Orthorhombic Zr5CN4 from first principles

This crystal was modelled from Ti5CN4 (Immm; itself made from TiN by substitution) by replacing Ti by Zr.

Structure relaxed by PBE in the program VASP. Relaxed separately: the machine-learned potential PET-OMat-S.

Computing times, on virtual CPUs of a shared server
Method | k-points | One run
PBE (VASP) | 10×10×10 | 5.2 min on 2 CPUs
PET-OMat-S | n/a | under 1 s on 1 CPU
One run is the wall time to compute the 10-atom cell from scratch, at fixed geometry with those k-points, plus any analysis of its bands, orbitals and charges, which differs between methods.

The formation energy's elemental references include diamond-cubic C. The density of states is a broadened average over interpolated bands, and can be 20% or more from the value at the Fermi level itself.

data_Zr5CN4
_symmetry_space_group_name_H-M 'Immm'
_symmetry_Int_Tables_number 71
_cell_length_a 3.268
_cell_length_b 4.617
_cell_length_c 16.337
_cell_angle_alpha 90
_cell_angle_beta 90
_cell_angle_gamma 90
loop_
_atom_site_label
_atom_site_fract_x
_atom_site_fract_y
_atom_site_fract_z
C1 0.5 0 0
N1 0.5 0 0.2014
N2 0 0.5 0.1008
Zr1 0 0 0.3002
Zr2 0 0 0.0994
Zr3 0 0 0.5

Property | Method and value
Formation energy (eV/atom) | PBE gives −1.620, PET-OMat-S gives −1.662
Volume per atom (Å³) | PBE gives 12.33, PET-OMat-S gives 12.33
Bulk modulus (GPa) | PET-OMat-S gives 233
Density of states at E_F (states/eV per atom) | PBE gives 0.32

It has no band gap in PBE, and the states at the Fermi level are mainly Zr d.

At 0 K, PET-OMat-S finds no imaginary vibration in a supercell of 80 atoms.